Tetragonal NiAg2 from first principles

NiAg2 was derived from NiCu2 (I4/mmm; itself made from Cu by substitution) by replacing Cu by Ag.

VASP relaxed the cell in PBEsol, with PBE PAW potentials (Ni, Ag), a 500 eV cutoff, Gaussian smearing of 0.1 eV. A copy was also relaxed with the machine-learned potential MACE-MPA-0.

Computing times, on virtual CPUs of a shared server
Method | k-points | One run
PBEsol (VASP) | 16×16×16 | 85 s on 1 CPU
LAK (VASP) | 16×16×16 | 5.4 min on 2 CPUs
MACE-MPA-0 | n/a | under 1 s on 1 CPU
One run is the wall time to compute the 3-atom cell from scratch, at fixed geometry with those k-points, plus any analysis of its bands, orbitals and charges, which differs between methods.

The properties listed below are for a state with no moment on Ni. The plasma energy is the unscreened one, from the bands' slopes on the Fermi surface, which was sampled on a fine grid of its own, and not on the k-mesh. It is not the plasmon's energy, which is shifted by transitions between bands. Among metals that have been measured, Drude fits to optical data mostly come within 10% of such values for simple and noble metals. They are up to about 40% lower for transition metals and their compounds, and lower still for strongly correlated ones. The mean over directions is a root mean square. The product ρλ of resistivity and mean free path follows from the Fermi surface alone, which was sampled on a fine grid of its own, and not on the k-mesh. It assumes one mean free path λ for all electrons, and gives neither ρ nor λ by itself. The smaller it is, the less resistivity a thin film's or wire's surfaces add. As a guide to real films it is rough: among metals that have been measured, fits to resistivity against thickness match it for some, and are larger for most, at times tenfold. The mean over directions is a harmonic one.

data_NiAg2
_symmetry_space_group_name_H-M 'I4/mmm'
_symmetry_Int_Tables_number 139
_cell_length_a 2.77
_cell_length_b 2.77
_cell_length_c 11.313
_cell_angle_alpha 90
_cell_angle_beta 90
_cell_angle_gamma 90
loop_
_atom_site_label
_atom_site_fract_x
_atom_site_fract_y
_atom_site_fract_z
Ni1 0 0 0
Ag1 0 0 0.3434

Formation energy (eV/atom): PBEsol gives 0.179, MACE-MPA-0 gives 0.197
Volume per atom (Å³): PBEsol gives 14.47, MACE-MPA-0 gives 15.62
Drude plasma energy (mean over directions), in eV: PBEsol gives 5.66
Resistivity times mean free path, ρλ (mean over directions), in 10⁻¹⁶ Ω m²: PBEsol gives 8.55

It has no band gap in PBEsol, and the states at the Fermi level are mainly Ni d.

At 0 K, PBEsol finds no imaginary vibration at the zone centre, though MACE-MPA-0 finds it unstable, with imaginary vibration in a supercell of 12 atoms (down to 27i cm⁻¹). In PBEsol it is unstable against its elements.